EuCo2NiSn2 (P-62m)

The starting structure is that of YNi3Sn2 (P-62m), with Y replaced by Eu, and the Ni on one of its sites replaced by Co.

Method
VASP relaxed the atoms and the lattice in PBE+U, with PBE PAW potentials (Co, Ni_pv, Sn_d, Eu), a 520 eV cutoff, Gaussian smearing of 0.1 eV, U = 6 eV on Eu f and 3×3×6 k-points along the computed cell's own vectors. The spins are collinear and spin–orbit coupling is left out, so no moment has an orbital part. An atom's moment is the part within a sphere round it, so the atoms' moments needn't add up to the cell's.

Computing times, on virtual CPUs of a shared Intel Xeon server
Method | k-points | Work | Runs | Total CPU time
PBE+U (VASP) | 3×3×6 | 1 cell of 18 atoms, relaxed | 5 | 26 h
A total includes any relaxation, mostly from another method's geometry, and further runs for band edges, spin states, other properties or references, whose cells and meshes can differ.

The PBE+U formation energy is against the pure elements, each relaxed by the same method, and has no fitted corrections. In a test on known compounds, such values lay typically 0.05 eV per atom from measured enthalpies, and over 0.18 in one case of ten. It doesn't show whether the crystal is stable against other compounds.

Structure
The crystal is hexagonal, P-62m (No. 189), with a = 9.370 Å, c = 4.311 Å. These and the sites are of the conventional cell, and the computed one has 18 atoms.

Element | Site | Position | Spin moment in PBE+U (μB)
Co | 6j | 0.1690, 0.3615, 0 | −0.31
Ni | 3g | 0, 0.7075, 1/2 | −0.03
Sn | 3g | 0, 0.2623, 1/2 | 0.01
Sn | 3f | 0, 0.5216, 0 | 0.01
Eu | 2d | 1/3, 2/3, 1/2 | 6.71
Eu | 1a | 0, 0, 0 | 6.69

Results
Property | Method and value
Net spin moment of the 18-atom cell | PBE+U gives 19.47 μB
Formation energy | PBE+U gives −0.169 eV/atom
Volume | PBE+U gives 18.21 Å³ per atom

In PBE+U the state given has antiparallel spins that don't cancel, and no gap or one of under 0.1 eV. Its spins started with sizes of 2.5 μB on Co, 1.5 μB on Ni and 7 μB on Eu. The crystal was first relaxed from a start with the spin of Eu opposed to those of the 3d metals, and one other pattern of signs was then tried at that geometry. That ended with much the same moments as the first. An order that wasn't tried may lie lower. The relaxation kept the symmetry of the atoms and their starting spins. Any distortions of under 0.02 Å were then averaged out.